Relaxed structures: NbV2C

Films of NbV2C with (010) faces were cut to different thicknesses. Each has the bulk's composition, and bare surfaces. Indices refer to the conventional cell of the ordered crystal (Cmcm). The in-plane lattice was held at the bulk's, and all atoms relaxed.

NbV2C (Cmcm), relaxed in r2SCAN+D3(BJ)-ATM:
{"group": "Cmcm", "cell": {"a": 3.08, "b": 8.847, "c": 6.901}, "sites": [["C", "4c", 0, 0.241, 0.25], ["Nb", "4c", 0, 0.0432, 0.75], ["V", "8f", 0, 0.3436, 0.5567]]}

The (010) surface of NbV2C (Cmcm), 4.4 Å film, relaxed in r2SCAN:
8
Lattice="6.9177 0 0 0 3.087 0 0 0 16.6275" pbc="T T F"
Nb 1.729 0 6.641
V 3.805 1.544 7.5
V 6.572 1.544 7.5
C 5.188 0 8.317
C 1.729 1.544 8.311
V 0.346 0 9.128
V 3.113 0 9.128
Nb 5.188 1.544 9.987

The (010) surface of NbV2C (Cmcm), 4.4 Å film, relaxed in PBEsol:
8
Lattice="6.8757 0 0 0 3.0655 0 0 0 16.6275" pbc="T T F"
Nb 1.719 0 6.654
V 3.792 1.533 7.498
V 6.521 1.533 7.498
C 5.157 0 8.334
C 1.719 1.533 8.294
V 0.355 0 9.129
V 3.083 0 9.129
Nb 5.157 1.533 9.973

The (010) surface of NbV2C (Cmcm), 4.4 Å film, relaxed in r2SCAN+D3(BJ)-ATM:
8
Lattice="6.9008 0 0 0 3.0796 0 0 0 16.6275" pbc="T T F"
Nb 1.725 0 6.64
V 3.797 1.54 7.498
V 6.554 1.54 7.498
C 5.176 0 8.317
C 1.725 1.54 8.311
V 0.347 0 9.129
V 3.104 0 9.129
Nb 5.176 1.54 9.988

The (010) surface of NbV2C (Cmcm), 8.8 Å film, relaxed in r2SCAN:
16
Lattice="6.9177 0 0 0 3.087 0 0 0 21.0279" pbc="T T F"
Nb 1.729 0 6.627
V 3.815 1.544 7.457
V 6.561 1.544 7.457
C 5.188 0 8.279
C 1.729 1.544 8.343
V 0.38 0 9.097
V 3.079 0 9.097
Nb 5.188 1.544 10.135
Nb 1.729 1.544 10.893
V 3.839 0 11.931
V 6.538 0 11.931
C 1.729 0 12.749
C 5.188 1.544 12.685
V 0.357 1.544 13.571
V 3.102 1.544 13.571
Nb 5.188 0 14.401

The (010) surface of NbV2C (Cmcm), 8.8 Å film, relaxed in PBEsol:
16
Lattice="6.8757 0 0 0 3.0655 0 0 0 21.0279" pbc="T T F"
Nb 1.719 0 6.655
V 3.81 1.533 7.474
V 6.503 1.533 7.474
C 5.157 0 8.322
C 1.719 1.533 8.348
V 0.378 0 9.108
V 3.059 0 9.108
Nb 5.157 1.533 10.134
Nb 1.719 1.533 10.894
V 3.816 0 11.92
V 6.497 0 11.92
C 1.719 0 12.706
C 5.157 1.533 12.68
V 0.373 1.533 13.554
V 3.065 1.533 13.554
Nb 5.157 0 14.373

The (010) surface of NbV2C (Cmcm), 8.8 Å film, relaxed in r2SCAN+D3(BJ)-ATM:
16
Lattice="6.9008 0 0 0 3.0796 0 0 0 21.0279" pbc="T T F"
Nb 1.725 0 6.633
V 3.809 1.54 7.462
V 6.542 1.54 7.462
C 5.176 0 8.285
C 1.725 1.54 8.35
V 0.378 0 9.102
V 3.072 0 9.102
Nb 5.176 1.54 10.137
Nb 1.725 1.54 10.89
V 3.828 0 11.926
V 6.523 0 11.926
C 1.725 0 12.743
C 5.176 1.54 12.678
V 0.358 1.54 13.566
V 3.092 1.54 13.566
Nb 5.176 0 14.395

The (010) surface of NbV2C (Cmcm), 13.2 Å film, relaxed in r2SCAN:
24
Lattice="6.9177 0 0 0 3.087 0 0 0 25.4284" pbc="T T F"
Nb 1.729 0 6.617
V 3.808 1.544 7.436
V 6.569 1.544 7.436
C 5.188 0 8.252
C 1.729 1.544 8.335
V 0.38 0 9.084
V 3.079 0 9.084
Nb 5.188 1.544 10.116
Nb 1.729 1.544 10.881
V 3.85 0 11.889
V 6.526 0 11.889
C 5.188 1.544 12.635
C 1.729 0 12.794
V 0.391 1.544 13.539
V 3.068 1.544 13.539
Nb 5.188 0 14.547
Nb 1.729 0 15.312
V 3.838 1.544 16.345
V 6.538 1.544 16.345
C 5.188 0 17.093
C 1.729 1.544 17.177
V 0.349 0 17.993
V 3.11 0 17.993
Nb 5.188 1.544 18.811

The (010) surface of NbV2C (Cmcm), 13.2 Å film, relaxed in PBEsol:
24
Lattice="6.8757 0 0 0 3.0655 0 0 0 25.4284" pbc="T T F"
Nb 1.719 0 6.664
V 3.802 1.533 7.47
V 6.512 1.533 7.47
C 5.157 0 8.312
C 1.719 1.533 8.358
V 0.38 0 9.115
V 3.058 0 9.115
Nb 5.157 1.533 10.128
Nb 1.719 1.533 10.897
V 3.826 0 11.892
V 6.488 0 11.892
C 5.157 1.533 12.633
C 1.719 0 12.796
V 0.388 1.533 13.536
V 3.05 1.533 13.536
Nb 5.157 0 14.531
Nb 1.719 0 15.301
V 3.818 1.533 16.313
V 6.495 1.533 16.313
C 5.157 0 17.071
C 1.719 1.533 17.117
V 0.364 0 17.959
V 3.074 0 17.959
Nb 5.157 1.533 18.765

The (010) surface of NbV2C (Cmcm), 13.2 Å film, relaxed in r2SCAN+D3(BJ)-ATM:
24
Lattice="6.9008 0 0 0 3.0796 0 0 0 25.4284" pbc="T T F"
Nb 1.725 0 6.629
V 3.801 1.54 7.446
V 6.55 1.54 7.446
C 5.176 0 8.264
C 1.725 1.54 8.347
V 0.378 0 9.095
V 3.072 0 9.095
Nb 5.176 1.54 10.124
Nb 1.725 1.54 10.886
V 3.84 0 11.89
V 6.511 0 11.89
C 5.176 1.54 12.635
C 1.725 0 12.793
V 0.39 1.54 13.538
V 3.06 1.54 13.538
Nb 5.176 0 14.543
Nb 1.725 0 15.305
V 3.828 1.54 16.333
V 6.523 1.54 16.333
C 5.176 0 17.081
C 1.725 1.54 17.165
V 0.351 0 17.982
V 3.1 0 17.982
Nb 5.176 1.54 18.8
